Relaxed structures: Sn3Si5

In Sn3Si5, one Sn atom in 12 (site 1 of 3) was replaced by Ga or As. All runs used one cell of 32 atoms, in which the atoms and the lattice relaxed.

Sn3Si5 (Pmm2), relaxed in r2SCAN:
{"group": "Pmm2", "cell": {"a": 4.107, "b": 4.147, "c": 11.818}, "sites": [["Si", "1a", 0, 0, 0.3915], ["Si", "1a", 0, 0, 0.8695], ["Si", "1b", 0, 0.5, 0.7621], ["Si", "1c", 0.5, 0, 0.4993], ["Si", "1c", 0.5, 0, 0.9782], ["Sn", "1b", 0, 0.5, 0.262], ["Sn", "1d", 0.5, 0.5, 0.1074], ["Sn", "1d", 0.5, 0.5, 0.6301]]}

Ga substituting for Sn (site 1 of 3) in Sn3Si5 (Pmm2), 1 in 12, relaxed in r2SCAN:
{"group": "Fmm2", "cell": {"a": 8.257, "b": 16.175, "c": 23.748}, "sites": [["Ga", "4a", 0, 0, 0.8096], ["Si", "8b", 0.25, 0.25, 0.1375], ["Si", "8b", 0.25, 0.25, 0.3747], ["Si", "8c", 0, 0.1178, 0.7475], ["Si", "8c", 0, 0.1245, 0.2443], ["Si", "8d", 0.2362, 0, 0.8709], ["Si", "8d", 0.2496, 0, 0.1369], ["Si", "16e", 0.2476, 0.1245, 0.6922], ["Si", "16e", 0.249, 0.1234, 0.9272], ["Sn", "4a", 0, 0, 0.0722], ["Sn", "4a", 0, 0, 0.3115], ["Sn", "4a", 0, 0, 0.5725], ["Sn", "8c", 0, 0.1245, 0.4919], ["Sn", "8c", 0, 0.1255, 0.9925], ["Sn", "8c", 0, 0.2483, 0.8092], ["Sn", "8c", 0, 0.2495, 0.5727]]}

Ga substituting for Sn (site 1 of 3) in Sn3Si5 (Pmm2), 1 in 12, relaxed in PBEsol:
{"group": "Fmm2", "cell": {"a": 8.239, "b": 16.114, "c": 23.659}, "sites": [["Ga", "4a", 0, 0, 0.8096], ["Si", "8b", 0.25, 0.25, 0.1377], ["Si", "8b", 0.25, 0.25, 0.3746], ["Si", "8c", 0, 0.1176, 0.7474], ["Si", "8c", 0, 0.1243, 0.2441], ["Si", "8d", 0.2357, 0, 0.8708], ["Si", "8d", 0.2495, 0, 0.1371], ["Si", "16e", 0.2474, 0.1245, 0.6923], ["Si", "16e", 0.2491, 0.1234, 0.9271], ["Sn", "4a", 0, 0, 0.0723], ["Sn", "4a", 0, 0, 0.3118], ["Sn", "4a", 0, 0, 0.5727], ["Sn", "8c", 0, 0.1245, 0.4919], ["Sn", "8c", 0, 0.1257, 0.9924], ["Sn", "8c", 0, 0.2483, 0.809], ["Sn", "8c", 0, 0.2495, 0.5729]]}

As substituting for Sn (site 1 of 3) in Sn3Si5 (Pmm2), 1 in 12, relaxed in r2SCAN:
{"group": "Fmm2", "cell": {"a": 8.312, "b": 16.351, "c": 23.334}, "sites": [["As", "4a", 0, 0, 0.8102], ["Si", "8b", 0.25, 0.25, 0.1384], ["Si", "8b", 0.25, 0.25, 0.3748], ["Si", "8c", 0, 0.1193, 0.7462], ["Si", "8c", 0, 0.1259, 0.2433], ["Si", "8d", 0.2437, 0, 0.8723], ["Si", "8d", 0.2499, 0, 0.136], ["Si", "16e", 0.2467, 0.1247, 0.9278], ["Si", "16e", 0.2495, 0.1229, 0.6919], ["Sn", "4a", 0, 0, 0.0716], ["Sn", "4a", 0, 0, 0.3089], ["Sn", "4a", 0, 0, 0.5715], ["Sn", "8c", 0, 0.1236, 0.492], ["Sn", "8c", 0, 0.1257, 0.9942], ["Sn", "8c", 0, 0.2484, 0.8099], ["Sn", "8c", 0, 0.2491, 0.5725]]}

As substituting for Sn (site 1 of 3) in Sn3Si5 (Pmm2), 1 in 12, relaxed in PBEsol:
{"group": "Fmm2", "cell": {"a": 8.31, "b": 16.277, "c": 23.214}, "sites": [["As", "4a", 0, 0, 0.1896], ["Si", "8b", 0.25, 0.25, 0.1256], ["Si", "8b", 0.25, 0.25, 0.3612], ["Si", "8c", 0, 0.1191, 0.254], ["Si", "8c", 0, 0.1259, 0.7572], ["Si", "8d", 0.2433, 0, 0.1279], ["Si", "8d", 0.2499, 0, 0.3639], ["Si", "16e", 0.2464, 0.1247, 0.0723], ["Si", "16e", 0.2493, 0.1228, 0.3078], ["Sn", "4a", 0, 0, 0.4283], ["Sn", "4a", 0, 0, 0.691], ["Sn", "4a", 0, 0, 0.928], ["Sn", "8c", 0, 0.1236, 0.5084], ["Sn", "8c", 0, 0.1258, 0.006], ["Sn", "8c", 0, 0.2484, 0.1903], ["Sn", "8c", 0, 0.249, 0.4269]]}
